Relaxed structures: Ga4As3Sb

In Ga4As3Sb, every Ga atom was replaced by Al or In. Each began in the structure of Ga4As3Sb, and the atoms and the lattice relaxed within its symmetry.

Ga4As3Sb (P3m1), relaxed in r2SCAN (our DFT code):
{"group": "P3m1", "cell": {"a": 4.079, "c": 13.469}, "sites": [["As", "1b", "1/3", "2/3", 0.1869], ["As", "1c", "2/3", "1/3", 0.4299], ["As", "1c", "2/3", "1/3", 0.9442], ["Ga", "1b", "1/3", "2/3", 0.0035], ["Ga", "1b", "1/3", "2/3", 0.4891], ["Ga", "1c", "2/3", "1/3", 0.2465], ["Ga", "1c", "2/3", "1/3", 0.762], ["Sb", "1b", "1/3", "2/3", 0.6861]]}

Ga4As3Sb (P3m1), relaxed in PBEsol+D3(BJ) (VASP):
{"group": "P3m1", "cell": {"a": 4.031, "c": 13.291}, "sites": [["As", "1b", "1/3", "2/3", 0.1874], ["As", "1c", "2/3", "1/3", 0.4299], ["As", "1c", "2/3", "1/3", 0.945], ["Ga", "1b", "1/3", "2/3", 0.0036], ["Ga", "1b", "1/3", "2/3", 0.4882], ["Ga", "1c", "2/3", "1/3", 0.246], ["Ga", "1c", "2/3", "1/3", 0.7627], ["Sb", "1b", "1/3", "2/3", 0.6852]]}

Ga4As3Sb (P3m1), relaxed in SG4 (VASP):
{"group": "P3m1", "cell": {"a": 4.067, "c": 13.397}, "sites": [["As", "1b", "1/3", "2/3", 0.1874], ["As", "1c", "2/3", "1/3", 0.4298], ["As", "1c", "2/3", "1/3", 0.9451], ["Ga", "1b", "1/3", "2/3", 0.0037], ["Ga", "1b", "1/3", "2/3", 0.488], ["Ga", "1c", "2/3", "1/3", 0.2458], ["Ga", "1c", "2/3", "1/3", 0.7628], ["Sb", "1b", "1/3", "2/3", 0.6853]]}

Al4As3Sb (P3m1), relaxed in PBEsol+D3(BJ) (VASP):
{"group": "P3m1", "cell": {"a": 4.052, "c": 13.359}, "sites": [["Al", "1b", "1/3", "2/3", 0.0041], ["Al", "1b", "1/3", "2/3", 0.4872], ["Al", "1c", "2/3", "1/3", 0.246], ["Al", "1c", "2/3", "1/3", 0.7633], ["As", "1b", "1/3", "2/3", 0.1876], ["As", "1c", "2/3", "1/3", 0.4295], ["As", "1c", "2/3", "1/3", 0.9462], ["Sb", "1b", "1/3", "2/3", 0.6843]]}

Al4As3Sb (P3m1), relaxed in SG4 (VASP):
{"group": "P3m1", "cell": {"a": 4.081, "c": 13.439}, "sites": [["Al", "1b", "1/3", "2/3", 0.0041], ["Al", "1b", "1/3", "2/3", 0.487], ["Al", "1c", "2/3", "1/3", 0.2459], ["Al", "1c", "2/3", "1/3", 0.7633], ["As", "1b", "1/3", "2/3", 0.1876], ["As", "1c", "2/3", "1/3", 0.4294], ["As", "1c", "2/3", "1/3", 0.9462], ["Sb", "1b", "1/3", "2/3", 0.6845]]}

In4As3Sb (P3m1), relaxed in r2SCAN (our DFT code):
{"group": "P3m1", "cell": {"a": 4.39, "c": 14.456}, "sites": [["As", "1b", "1/3", "2/3", 0.1873], ["As", "1c", "2/3", "1/3", 0.4302], ["As", "1c", "2/3", "1/3", 0.9447], ["In", "1b", "1/3", "2/3", 0.0035], ["In", "1b", "1/3", "2/3", 0.489], ["In", "1c", "2/3", "1/3", 0.2462], ["In", "1c", "2/3", "1/3", 0.7618], ["Sb", "1b", "1/3", "2/3", 0.6853]]}

In4As3Sb (P3m1), relaxed in PBEsol+D3(BJ) (VASP):
{"group": "P3m1", "cell": {"a": 4.326, "c": 14.238}, "sites": [["As", "1b", "1/3", "2/3", 0.1876], ["As", "1c", "2/3", "1/3", 0.4303], ["As", "1c", "2/3", "1/3", 0.9451], ["In", "1b", "1/3", "2/3", 0.0035], ["In", "1b", "1/3", "2/3", 0.4886], ["In", "1c", "2/3", "1/3", 0.246], ["In", "1c", "2/3", "1/3", 0.7622], ["Sb", "1b", "1/3", "2/3", 0.6847]]}

In4As3Sb (P3m1), relaxed in SG4 (VASP):
{"group": "P3m1", "cell": {"a": 4.37, "c": 14.357}, "sites": [["As", "1b", "1/3", "2/3", 0.1876], ["As", "1c", "2/3", "1/3", 0.4303], ["As", "1c", "2/3", "1/3", 0.9452], ["In", "1b", "1/3", "2/3", 0.0034], ["In", "1b", "1/3", "2/3", 0.4885], ["In", "1c", "2/3", "1/3", 0.2459], ["In", "1c", "2/3", "1/3", 0.7621], ["Sb", "1b", "1/3", "2/3", 0.685]]}

Al4As3Sb (P3m1), held on the lattice of Ga4As3Sb, relaxed in r2SCAN (our DFT code):
{"group": "P3m1", "cell": {"a": 4.079, "c": 13.469}, "sites": [["Al", "1b", "1/3", "2/3", 0.0041], ["Al", "1b", "1/3", "2/3", 0.4876], ["Al", "1c", "2/3", "1/3", 0.2462], ["Al", "1c", "2/3", "1/3", 0.7629], ["As", "1b", "1/3", "2/3", 0.1873], ["As", "1c", "2/3", "1/3", 0.4294], ["As", "1c", "2/3", "1/3", 0.9456], ["Sb", "1b", "1/3", "2/3", 0.6848]]}

Al4As3Sb (P3m1), held on the lattice of Ga4As3Sb, relaxed in PBEsol (our DFT code):
{"group": "P3m1", "cell": {"a": 4.073, "c": 13.422}, "sites": [["Al", "1b", "1/3", "2/3", 0.004], ["Al", "1b", "1/3", "2/3", 0.4875], ["Al", "1c", "2/3", "1/3", 0.246], ["Al", "1c", "2/3", "1/3", 0.7629], ["As", "1b", "1/3", "2/3", 0.1875], ["As", "1c", "2/3", "1/3", 0.4295], ["As", "1c", "2/3", "1/3", 0.9459], ["Sb", "1b", "1/3", "2/3", 0.6846]]}

Al4As3Sb (P3m1), held on the lattice of Ga4As3Sb, relaxed in PBEsol+D3(BJ) (VASP):
{"group": "P3m1", "cell": {"a": 4.031, "c": 13.29}, "sites": [["Al", "1b", "1/3", "2/3", 0.0041], ["Al", "1b", "1/3", "2/3", 0.487], ["Al", "1c", "2/3", "1/3", 0.2459], ["Al", "1c", "2/3", "1/3", 0.7635], ["As", "1b", "1/3", "2/3", 0.1876], ["As", "1c", "2/3", "1/3", 0.4294], ["As", "1c", "2/3", "1/3", 0.9463], ["Sb", "1b", "1/3", "2/3", 0.684]]}

Al4As3Sb (P3m1), held on the lattice of Ga4As3Sb, relaxed in SG4 (VASP):
{"group": "P3m1", "cell": {"a": 4.067, "c": 13.396}, "sites": [["Al", "1b", "1/3", "2/3", 0.0041], ["Al", "1b", "1/3", "2/3", 0.487], ["Al", "1c", "2/3", "1/3", 0.2459], ["Al", "1c", "2/3", "1/3", 0.7634], ["As", "1b", "1/3", "2/3", 0.1876], ["As", "1c", "2/3", "1/3", 0.4294], ["As", "1c", "2/3", "1/3", 0.9463], ["Sb", "1b", "1/3", "2/3", 0.6843]]}
